Relaxed structures: CaZn

Shear strain was applied to CaZn between [100] and [010]. The strain is the decrease of the right angle between them, in hundredths of a radian. Only the atoms relaxed in the strained cells.

CaZn (Cmcm), relaxed in r2SCAN (VASP):
{"group": "Cmcm", "cell": {"a": 4.211, "b": 11.171, "c": 4.454}, "sites": [["Ca", "4c", 0, 0.1453, 0.75], ["Zn", "4c", 0, 0.4401, 0.75]]}

CaZn (Cmcm), relaxed in PBEsol (VASP):
{"group": "Cmcm", "cell": {"a": 4.135, "b": 11.104, "c": 4.406}, "sites": [["Ca", "4c", 0, 0.1458, 0.75], ["Zn", "4c", 0, 0.4387, 0.75]]}

CaZn (Cmcm), relaxed in BEEF-vdW (VASP):
{"group": "Cmcm", "cell": {"a": 4.221, "b": 11.468, "c": 4.521}, "sites": [["Ca", "4c", 0, 0.1454, 0.75], ["Zn", "4c", 0, 0.4339, 0.75]]}

CaZn (Cmcm), relaxed in LDA (SIESTA):
{"group": "Cmcm", "cell": {"a": 4.049, "b": 10.907, "c": 4.341}, "sites": [["Ca", "4c", 0, 0.1468, 0.75], ["Zn", "4c", 0, 0.4391, 0.75]]}

CaZn (Cmcm), +1.2% shear strain between [100] and [010], relaxed in r2SCAN (VASP):
{"group": "P2_1/m", "cell": {"a": 4.211, "b": 4.454, "c": 5.946, "beta": 110.05}, "sites": [["Ca", "2e", 0.144, 0.75, 0.2905], ["Zn", "2e", 0.4413, 0.75, 0.8802]]}

CaZn (Cmcm), +1.2% shear strain between [100] and [010], relaxed in PBEsol (VASP):
{"group": "P2_1/m", "cell": {"a": 4.135, "b": 4.405, "c": 5.901, "beta": 109.82}, "sites": [["Ca", "2e", 0.1445, 0.75, 0.2916], ["Zn", "2e", 0.4398, 0.75, 0.8774]]}

CaZn (Cmcm), +1.2% shear strain between [100] and [010], relaxed in BEEF-vdW (VASP):
{"group": "P2_1/m", "cell": {"a": 4.222, "b": 4.521, "c": 6.087, "beta": 109.6}, "sites": [["Ca", "2e", 0.1443, 0.75, 0.2908], ["Zn", "2e", 0.4346, 0.75, 0.8678]]}

CaZn (Cmcm), +1.2% shear strain between [100] and [010], relaxed in LDA (SIESTA):
{"group": "P2_1/m", "cell": {"a": 4.05, "b": 4.341, "c": 5.794, "beta": 109.77}, "sites": [["Ca", "2e", 0.1453, 0.75, 0.2934], ["Zn", "2e", 0.44, 0.75, 0.8781]]}

CaZn (Cmcm), +2.4% shear strain between [100] and [010], relaxed in r2SCAN (VASP):
{"group": "P2_1/m", "cell": {"a": 4.211, "b": 4.454, "c": 5.922, "beta": 109.44}, "sites": [["Ca", "2e", 0.1428, 0.75, 0.2904], ["Zn", "2e", 0.4422, 0.75, 0.88]]}

CaZn (Cmcm), +2.4% shear strain between [100] and [010], relaxed in PBEsol (VASP):
{"group": "P2_1/m", "cell": {"a": 4.135, "b": 4.405, "c": 5.878, "beta": 109.21}, "sites": [["Ca", "2e", 0.1433, 0.75, 0.2916], ["Zn", "2e", 0.4408, 0.75, 0.8773]]}

CaZn (Cmcm), +2.4% shear strain between [100] and [010], relaxed in BEEF-vdW (VASP):
{"group": "P2_1/m", "cell": {"a": 4.222, "b": 4.521, "c": 6.063, "beta": 108.99}, "sites": [["Ca", "2e", 0.1432, 0.75, 0.2907], ["Zn", "2e", 0.4352, 0.75, 0.8677]]}

CaZn (Cmcm), +2.4% shear strain between [100] and [010], relaxed in LDA (SIESTA):
{"group": "P2_1/m", "cell": {"a": 4.05, "b": 4.341, "c": 5.771, "beta": 109.16}, "sites": [["Ca", "2e", 0.1438, 0.75, 0.2933], ["Zn", "2e", 0.4408, 0.75, 0.8778]]}

CaZn (Cmcm), +3.6% shear strain between [100] and [010], relaxed in r2SCAN (VASP):
{"group": "P2_1/m", "cell": {"a": 4.211, "b": 4.454, "c": 5.899, "beta": 108.84}, "sites": [["Ca", "2e", 0.1415, 0.75, 0.2903], ["Zn", "2e", 0.443, 0.75, 0.8798]]}

CaZn (Cmcm), +3.6% shear strain between [100] and [010], relaxed in PBEsol (VASP):
{"group": "P2_1/m", "cell": {"a": 4.136, "b": 4.405, "c": 5.855, "beta": 108.6}, "sites": [["Ca", "2e", 0.1419, 0.75, 0.2915], ["Zn", "2e", 0.4417, 0.75, 0.8772]]}

CaZn (Cmcm), +3.6% shear strain between [100] and [010], relaxed in BEEF-vdW (VASP):
{"group": "P2_1/m", "cell": {"a": 4.222, "b": 4.521, "c": 6.04, "beta": 108.38}, "sites": [["Ca", "2e", 0.142, 0.75, 0.2905], ["Zn", "2e", 0.4358, 0.75, 0.8674]]}

CaZn (Cmcm), +3.6% shear strain between [100] and [010], relaxed in LDA (SIESTA):
{"group": "P2_1/m", "cell": {"a": 4.05, "b": 4.341, "c": 5.748, "beta": 108.55}, "sites": [["Ca", "2e", 0.1423, 0.75, 0.2931], ["Zn", "2e", 0.4415, 0.75, 0.8776]]}
